Crystal record: Ti2Ir2Co2CdGa (P-4m2)

This crystal was built from Ti2Ir2Co2ZnGa (P-4m2) by replacing Zn by Cd.

Method
We optimised the atoms and lattice with plane-wave r2SCAN in our DFT code, keeping the symmetry. For comparison we relaxed it with PBEsol (our DFT code), the machine-learned potential PET-OMat-S and rVV10 (VASP).

Computing times, on virtual CPUs of a shared AMD EPYC server
Method | k-points | One run
r2SCAN (our DFT code) | 9×9×6 | 84 s on 1 CPU
PBEsol (our DFT code) | 9×9×6 | 53 s on 1 CPU
rVV10 (VASP) | 9×9×6 | not given
OFR2 (VASP) | 9×9×6 | not given
r2SCAN+rVV10 (our DFT code) | 9×9×6 | 79 s on 1 CPU
PET-OMat-S | n/a | under 1 s on 1 CPU
PBEsol+DMFT (w2dynamics) | 10×10×6 | not given
One run is the wall time to compute the 8-atom cell from scratch, at fixed geometry with those k-points, plus any analysis of its bands, orbitals and charges, which differs between methods. DMFT's k-points and times are for primitive cells, which can have fewer atoms, and one run covers its bands and all the iterations of its loop.

The properties listed below are for a state with no moment on Co. The density of states is a broadened average over interpolated bands, and can be 20% or more from the value at the Fermi level itself. A review of the runs doubts the shear modulus, bulk modulus, volume per atom, density of states and formation energy from r2SCAN (our DFT code) and r2SCAN+rVV10 (our DFT code), as the run may have ended in a false, metastable or unconverged electronic or spin state.

Structure
The crystal is tetragonal, P-4m2 (No. 115), with a = 4.138 Å, c = 6.507 Å. Its sites are Ti 1a (0, 0, 0), 1c (1/2, 1/2, 1/2); Co 2g (0, 1/2, 0.266); Cd 1b (1/2, 1/2, 0); Ga 1d (0, 0, 1/2); Ir 2g (1/2, 0, 0.266).

Stability
At 0 K, PBEsol finds no imaginary vibration at the zone centre.

Properties
Formation energy (eV/atom): r2SCAN gives −0.450, PBEsol gives −0.465, PET-OMat-S gives −0.445, rVV10 gives −0.428
Volume per atom (Å³): r2SCAN gives 13.93, PBEsol gives 13.72, PET-OMat-S gives 14.31, rVV10 gives 14.58
Bulk modulus (GPa): r2SCAN gives 212, PBEsol gives 215, PET-OMat-S gives 188
Density of states at E_F (states/eV per atom): r2SCAN gives 0.40, PBEsol gives 0.40, rVV10 gives 0.44
Shear modulus (GPa): r2SCAN gives 88, PBEsol gives 82, PET-OMat-S gives 54
Debye temperature from elasticity (K): r2SCAN gives 381, PBEsol gives 367, PET-OMat-S gives 303
Highest phonon at Γ (cm⁻¹): PBEsol gives 299, PET-OMat-S gives 285

It has no band gap in r2SCAN. The hybrid HSE06 in our DFT code has no result, as its electronic state failed the program's own checks. Dynamical mean-field theory (PBEsol+DMFT in w2dynamics; U = 7.3 eV and J = 0.88 eV on Co d; U = 3.7 eV and J = 0.57 eV on Ti d) describes the paramagnet at 600 K. Such results depend on U and J. The paramagnet is a Fermi liquid. It has a mass enhancement of 1.6 and no large unscreened d moment.